Relaxed structures: C14H14Cl2HgN2O

In C14H14Cl2HgN2O, every Hg atom was replaced by Zn or Cd. Each began in the structure of C14H14Cl2HgN2O, and the atoms and the lattice relaxed within its symmetry.

C14H14Cl2HgN2O (P-1), relaxed in HSE06+D3 (VASP):
{"group": "P-1", "cell": {"a": 7.994, "b": 9.243, "c": 10.427, "alpha": 95.52, "beta": 94.75, "gamma": 93.95}, "sites": [["C", "2i", 0.1706, 0.8185, 0.9361], ["C", "2i", 0.1809, 0.4109, 0.2479], ["C", "2i", 0.1823, 0.3171, 0.3432], ["C", "2i", 0.1856, 0.897, 0.8297], ["C", "2i", 0.2023, 0.5884, 0.0353], ["C", "2i", 0.2129, 0.6755, 0.9262], ["C", "2i", 0.2392, 0.0765, 0.4264], ["C", "2i", 0.2421, 0.3694, 0.129], ["C", "2i", 0.2423, 0.1789, 0.3239], ["C", "2i", 0.2425, 0.8323, 0.7183], ["C", "2i", 0.2823, 0.6871, 0.7159], ["C", "2i", 0.3031, 0.232, 0.1092], ["C", "2i", 0.3034, 0.1388, 0.2053], ["C", "2i", 0.3633, 0.678, 0.5012], ["Cl", "2i", 0.0283, 0.2426, 0.7159], ["Cl", "2i", 0.4815, 0.7905, 0.2272], ["H", "2i", 0.1185, 0.0111, 0.4165], ["H", "2i", 0.1268, 0.8656, 0.0251], ["H", "2i", 0.1313, 0.5164, 0.2662], ["H", "2i", 0.1351, 0.351, 0.4352], ["H", "2i", 0.1518, 0.0086, 0.8321], ["H", "2i", 0.1554, 0.6417, 0.1214], ["H", "2i", 0.2442, 0.7058, 0.4544], ["H", "2i", 0.2548, 0.8923, 0.6353], ["H", "2i", 0.2551, 0.1347, 0.5233], ["H", "2i", 0.3367, 0.0001, 0.4165], ["H", "2i", 0.3529, 0.0331, 0.1884], ["H", "2i", 0.3534, 0.1992, 0.0183], ["H", "2i", 0.418, 0.5976, 0.4379], ["H", "2i", 0.4512, 0.7743, 0.5228], ["Hg", "2i", 0.3045, 0.3723, 0.8074], ["N", "2i", 0.2462, 0.4577, 0.0271], ["N", "2i", 0.2666, 0.6129, 0.8175], ["O", "2i", 0.3372, 0.6095, 0.6159]]}

C14H14Cl2HgN2O (P-1), relaxed in rVV10 (our DFT code):
{"group": "P-1", "cell": {"a": 7.857, "b": 9.256, "c": 10.353, "alpha": 95.89, "beta": 95.36, "gamma": 94.23}, "sites": [["C", "2i", 0.1668, 0.8266, 0.9367], ["C", "2i", 0.1784, 0.4139, 0.2528], ["C", "2i", 0.1795, 0.3175, 0.3476], ["C", "2i", 0.1827, 0.9042, 0.8287], ["C", "2i", 0.199, 0.5957, 0.0384], ["C", "2i", 0.2112, 0.6827, 0.9286], ["C", "2i", 0.2387, 0.0745, 0.4279], ["C", "2i", 0.2413, 0.374, 0.1319], ["C", "2i", 0.2415, 0.1789, 0.3258], ["C", "2i", 0.2418, 0.8386, 0.7162], ["C", "2i", 0.2839, 0.6932, 0.7149], ["C", "2i", 0.3036, 0.1405, 0.2051], ["C", "2i", 0.3039, 0.2361, 0.1096], ["C", "2i", 0.368, 0.6818, 0.4969], ["Cl", "2i", 0.029, 0.2416, 0.7079], ["Cl", "2i", 0.4788, 0.7985, 0.2283], ["H", "2i", 0.1148, 0.0081, 0.4168], ["H", "2i", 0.1217, 0.8747, 0.0264], ["H", "2i", 0.1278, 0.5195, 0.2727], ["H", "2i", 0.1314, 0.3493, 0.4412], ["H", "2i", 0.1478, 0.0162, 0.8301], ["H", "2i", 0.1482, 0.6486, 0.1246], ["H", "2i", 0.2452, 0.7091, 0.4499], ["H", "2i", 0.2545, 0.8981, 0.632], ["H", "2i", 0.2552, 0.1319, 0.527], ["H", "2i", 0.3382, 0.9979, 0.4167], ["H", "2i", 0.3544, 0.0347, 0.1864], ["H", "2i", 0.3549, 0.205, 0.0171], ["H", "2i", 0.4236, 0.6002, 0.4336], ["H", "2i", 0.4579, 0.7791, 0.5201], ["Hg", "2i", 0.3159, 0.3802, 0.8099], ["N", "2i", 0.2462, 0.4643, 0.0305], ["N", "2i", 0.2683, 0.62, 0.8188], ["O", "2i", 0.3416, 0.613, 0.6147]]}

C14H14Cl2HgN2O (P-1), relaxed in r2SCAN+D3(BJ) (our DFT code):
{"group": "P-1", "cell": {"a": 7.834, "b": 9.232, "c": 10.381, "alpha": 95.39, "beta": 95.28, "gamma": 94.79}, "sites": [["C", "2i", 0.1682, 0.821, 0.9337], ["C", "2i", 0.1825, 0.413, 0.2491], ["C", "2i", 0.183, 0.3175, 0.3441], ["C", "2i", 0.184, 0.8989, 0.8263], ["C", "2i", 0.2002, 0.5909, 0.0349], ["C", "2i", 0.212, 0.678, 0.9257], ["C", "2i", 0.2377, 0.0758, 0.4264], ["C", "2i", 0.2422, 0.1789, 0.3237], ["C", "2i", 0.2425, 0.8342, 0.715], ["C", "2i", 0.2436, 0.3719, 0.1293], ["C", "2i", 0.2838, 0.6894, 0.7141], ["C", "2i", 0.3033, 0.1396, 0.2043], ["C", "2i", 0.3041, 0.2343, 0.1086], ["C", "2i", 0.3668, 0.6795, 0.4993], ["Cl", "2i", 0.0306, 0.2428, 0.7142], ["Cl", "2i", 0.4805, 0.7928, 0.2285], ["H", "2i", 0.1132, 0.0104, 0.4159], ["H", "2i", 0.1232, 0.8679, 0.0225], ["H", "2i", 0.1339, 0.5186, 0.2679], ["H", "2i", 0.1361, 0.35, 0.4367], ["H", "2i", 0.1494, 0.6428, 0.1199], ["H", "2i", 0.1498, 0.0103, 0.8275], ["H", "2i", 0.2446, 0.7061, 0.4525], ["H", "2i", 0.255, 0.1335, 0.5239], ["H", "2i", 0.2553, 0.8937, 0.6313], ["H", "2i", 0.3354, 0.999, 0.4161], ["H", "2i", 0.3523, 0.034, 0.1871], ["H", "2i", 0.3541, 0.2029, 0.017], ["H", "2i", 0.4221, 0.5994, 0.4365], ["H", "2i", 0.4565, 0.7769, 0.5218], ["Hg", "2i", 0.3163, 0.38, 0.8097], ["N", "2i", 0.2484, 0.4611, 0.0276], ["N", "2i", 0.2682, 0.6158, 0.8172], ["O", "2i", 0.3406, 0.6108, 0.6156]]}

C14H14Cl2ZnN2O (P-1), relaxed in r2SCAN+D3(BJ) (our DFT code):
{"group": "P-1", "cell": {"a": 7.74, "b": 9.045, "c": 10.361, "alpha": 95.51, "beta": 93.43, "gamma": 94.29}, "sites": [["C", "2i", 0.1796, 0.8096, 0.9358], ["C", "2i", 0.1821, 0.3911, 0.2446], ["C", "2i", 0.1885, 0.2977, 0.3426], ["C", "2i", 0.1947, 0.8876, 0.8271], ["C", "2i", 0.2064, 0.5725, 0.0338], ["C", "2i", 0.2164, 0.6615, 0.925], ["C", "2i", 0.2418, 0.3459, 0.1231], ["C", "2i", 0.2467, 0.8175, 0.7132], ["C", "2i", 0.2535, 0.1575, 0.3236], ["C", "2i", 0.2568, 0.0566, 0.4298], ["C", "2i", 0.2813, 0.667, 0.7101], ["C", "2i", 0.3066, 0.2062, 0.103], ["C", "2i", 0.3125, 0.1138, 0.2021], ["C", "2i", 0.3611, 0.6568, 0.4922], ["Cl", "2i", 0.0362, 0.2461, 0.7286], ["Cl", "2i", 0.4953, 0.7535, 0.2188], ["H", "2i", 0.1292, 0.4979, 0.263], ["H", "2i", 0.1349, 0.986, 0.4245], ["H", "2i", 0.1398, 0.8602, 0.027], ["H", "2i", 0.1426, 0.3335, 0.4367], ["H", "2i", 0.1651, 0.0029, 0.8296], ["H", "2i", 0.1694, 0.6273, 0.1245], ["H", "2i", 0.2402, 0.691, 0.4492], ["H", "2i", 0.2594, 0.8769, 0.6284], ["H", "2i", 0.2717, 0.1195, 0.5256], ["H", "2i", 0.3565, 0.1726, 0.01], ["H", "2i", 0.3607, 0.9823, 0.419], ["H", "2i", 0.3662, 0.0069, 0.1861], ["H", "2i", 0.4134, 0.5744, 0.4259], ["H", "2i", 0.4559, 0.7523, 0.5145], ["N", "2i", 0.2422, 0.4351, 0.0191], ["N", "2i", 0.2653, 0.5919, 0.8136], ["O", "2i", 0.3308, 0.5849, 0.6076], ["Zn", "2i", 0.2777, 0.3695, 0.8252]]}

C14H14Cl2CdN2O (P-1), relaxed in rVV10 (our DFT code):
{"group": "P-1", "cell": {"a": 7.752, "b": 9.228, "c": 10.495, "alpha": 94.78, "beta": 92.3, "gamma": 95.55}, "sites": [["C", "2i", 0.1744, 0.818, 0.939], ["C", "2i", 0.184, 0.4062, 0.255], ["C", "2i", 0.1863, 0.8956, 0.8301], ["C", "2i", 0.1871, 0.3118, 0.3519], ["C", "2i", 0.2063, 0.5858, 0.0395], ["C", "2i", 0.2161, 0.6737, 0.9296], ["C", "2i", 0.2402, 0.8298, 0.7163], ["C", "2i", 0.2429, 0.3635, 0.1334], ["C", "2i", 0.2469, 0.0704, 0.4357], ["C", "2i", 0.2476, 0.173, 0.3315], ["C", "2i", 0.2806, 0.6839, 0.7147], ["C", "2i", 0.3038, 0.2251, 0.1124], ["C", "2i", 0.3059, 0.1317, 0.21], ["C", "2i", 0.36, 0.6733, 0.4951], ["Cd", "2i", 0.2928, 0.3669, 0.8174], ["Cl", "2i", 0.0208, 0.2361, 0.7162], ["Cl", "2i", 0.4772, 0.7877, 0.2248], ["H", "2i", 0.1274, 0.9945, 0.426], ["H", "2i", 0.1339, 0.8664, 0.0299], ["H", "2i", 0.1349, 0.5122, 0.2742], ["H", "2i", 0.1417, 0.3457, 0.446], ["H", "2i", 0.152, 0.0076, 0.832], ["H", "2i", 0.1638, 0.6396, 0.128], ["H", "2i", 0.2364, 0.7015, 0.4539], ["H", "2i", 0.2495, 0.8892, 0.6314], ["H", "2i", 0.2521, 0.1294, 0.5312], ["H", "2i", 0.3531, 0.1923, 0.0193], ["H", "2i", 0.3555, 0.0256, 0.1924], ["H", "2i", 0.3557, 0.0026, 0.4276], ["H", "2i", 0.4139, 0.5922, 0.4307], ["H", "2i", 0.4528, 0.7708, 0.513], ["N", "2i", 0.2462, 0.4519, 0.0296], ["N", "2i", 0.2679, 0.6097, 0.8186], ["O", "2i", 0.3331, 0.6033, 0.613]]}

C14H14Cl2ZnN2O (P-1), held on the lattice of C14H14Cl2HgN2O, relaxed in HSE06+D3 (VASP):
{"group": "P-1", "cell": {"a": 7.962, "b": 9.246, "c": 10.451, "alpha": 95.4, "beta": 94.52, "gamma": 93.95}, "sites": [["C", "2i", 0.1823, 0.3891, 0.2383], ["C", "2i", 0.1882, 0.2978, 0.3355], ["C", "2i", 0.1894, 0.8023, 0.9356], ["C", "2i", 0.2014, 0.8794, 0.8281], ["C", "2i", 0.2148, 0.5695, 0.0317], ["C", "2i", 0.2215, 0.6569, 0.9231], ["C", "2i", 0.2443, 0.3469, 0.1201], ["C", "2i", 0.2462, 0.8106, 0.7145], ["C", "2i", 0.2545, 0.162, 0.319], ["C", "2i", 0.2566, 0.063, 0.4243], ["C", "2i", 0.2765, 0.6626, 0.7099], ["C", "2i", 0.3108, 0.2116, 0.1025], ["C", "2i", 0.3161, 0.1211, 0.2008], ["C", "2i", 0.3533, 0.6549, 0.4947], ["Cl", "2i", 0.0289, 0.2483, 0.7339], ["Cl", "2i", 0.4923, 0.2457, 0.7788], ["H", "2i", 0.1273, 0.4925, 0.2547], ["H", "2i", 0.1352, 0.9987, 0.4201], ["H", "2i", 0.1403, 0.3322, 0.4271], ["H", "2i", 0.1553, 0.8521, 0.0268], ["H", "2i", 0.1753, 0.9931, 0.8321], ["H", "2i", 0.1849, 0.6247, 0.1224], ["H", "2i", 0.238, 0.6928, 0.4501], ["H", "2i", 0.2566, 0.8694, 0.6307], ["H", "2i", 0.2776, 0.124, 0.5196], ["H", "2i", 0.3536, 0.986, 0.413], ["H", "2i", 0.3626, 0.1794, 0.0121], ["H", "2i", 0.3711, 0.0173, 0.1864], ["H", "2i", 0.402, 0.574, 0.4284], ["H", "2i", 0.4489, 0.7453, 0.5194], ["N", "2i", 0.2448, 0.4347, 0.0172], ["N", "2i", 0.2627, 0.5886, 0.8118], ["O", "2i", 0.3199, 0.5835, 0.6066], ["Zn", "2i", 0.2711, 0.3673, 0.8217]]}

C14H14Cl2ZnN2O (P-1), held on the lattice of C14H14Cl2HgN2O, relaxed in rVV10 (our DFT code):
{"group": "P-1", "cell": {"a": 7.856, "b": 9.259, "c": 10.351, "alpha": 95.87, "beta": 95.36, "gamma": 94.24}, "sites": [["C", "2i", 0.1828, 0.8045, 0.9342], ["C", "2i", 0.1832, 0.3913, 0.2443], ["C", "2i", 0.1879, 0.2986, 0.342], ["C", "2i", 0.197, 0.8815, 0.8255], ["C", "2i", 0.2094, 0.5717, 0.033], ["C", "2i", 0.2191, 0.6587, 0.9236], ["C", "2i", 0.2424, 0.3476, 0.1229], ["C", "2i", 0.2482, 0.8125, 0.7115], ["C", "2i", 0.2504, 0.1601, 0.323], ["C", "2i", 0.2523, 0.0602, 0.4291], ["C", "2i", 0.2827, 0.6646, 0.7081], ["C", "2i", 0.3048, 0.2094, 0.1028], ["C", "2i", 0.3089, 0.1175, 0.2017], ["C", "2i", 0.3637, 0.657, 0.4897], ["Cl", "2i", 0.0286, 0.247, 0.7264], ["Cl", "2i", 0.4997, 0.2406, 0.7803], ["H", "2i", 0.1287, 0.9937, 0.422], ["H", "2i", 0.1321, 0.497, 0.2625], ["H", "2i", 0.1429, 0.3339, 0.436], ["H", "2i", 0.1439, 0.8545, 0.0255], ["H", "2i", 0.1676, 0.995, 0.8283], ["H", "2i", 0.1725, 0.6262, 0.1236], ["H", "2i", 0.2433, 0.6904, 0.4438], ["H", "2i", 0.2603, 0.8711, 0.6267], ["H", "2i", 0.2722, 0.1215, 0.5267], ["H", "2i", 0.3521, 0.9838, 0.4186], ["H", "2i", 0.3541, 0.1762, 0.0101], ["H", "2i", 0.3608, 0.0117, 0.1856], ["H", "2i", 0.4161, 0.5761, 0.4237], ["H", "2i", 0.4581, 0.7509, 0.5161], ["N", "2i", 0.2444, 0.4362, 0.0193], ["N", "2i", 0.267, 0.5902, 0.8117], ["O", "2i", 0.3327, 0.5843, 0.6049], ["Zn", "2i", 0.2775, 0.3683, 0.8222]]}

C14H14Cl2ZnN2O (P-1), held on the lattice of C14H14Cl2HgN2O, relaxed in r2SCAN+D3(BJ) (our DFT code):
{"group": "P-1", "cell": {"a": 7.837, "b": 9.23, "c": 10.38, "alpha": 95.43, "beta": 95.41, "gamma": 94.83}, "sites": [["C", "2i", 0.1838, 0.8007, 0.9311], ["C", "2i", 0.1876, 0.3904, 0.2408], ["C", "2i", 0.1927, 0.298, 0.3382], ["C", "2i", 0.1985, 0.8775, 0.8229], ["C", "2i", 0.2094, 0.5687, 0.03], ["C", "2i", 0.2194, 0.6557, 0.9211], ["C", "2i", 0.2436, 0.3463, 0.1201], ["C", "2i", 0.2492, 0.809, 0.7104], ["C", "2i", 0.2524, 0.1596, 0.3194], ["C", "2i", 0.2544, 0.0601, 0.4253], ["C", "2i", 0.2826, 0.6617, 0.7081], ["C", "2i", 0.3034, 0.2083, 0.1003], ["C", "2i", 0.3078, 0.1167, 0.1988], ["C", "2i", 0.3618, 0.6541, 0.4927], ["Cl", "2i", 0.0291, 0.2479, 0.7323], ["Cl", "2i", 0.4981, 0.2477, 0.7803], ["H", "2i", 0.1295, 0.9963, 0.421], ["H", "2i", 0.139, 0.496, 0.259], ["H", "2i", 0.1447, 0.8499, 0.0211], ["H", "2i", 0.1501, 0.3334, 0.4316], ["H", "2i", 0.1698, 0.9904, 0.825], ["H", "2i", 0.1722, 0.6222, 0.1192], ["H", "2i", 0.2421, 0.6874, 0.4471], ["H", "2i", 0.2617, 0.8674, 0.626], ["H", "2i", 0.2792, 0.1213, 0.5215], ["H", "2i", 0.3503, 0.9821, 0.4133], ["H", "2i", 0.3503, 0.1753, 0.008], ["H", "2i", 0.3576, 0.0111, 0.1831], ["H", "2i", 0.4127, 0.5739, 0.4274], ["H", "2i", 0.4567, 0.7479, 0.5177], ["N", "2i", 0.2452, 0.4345, 0.0169], ["N", "2i", 0.2666, 0.5877, 0.811], ["O", "2i", 0.3313, 0.5824, 0.6067], ["Zn", "2i", 0.2766, 0.3686, 0.8236]]}
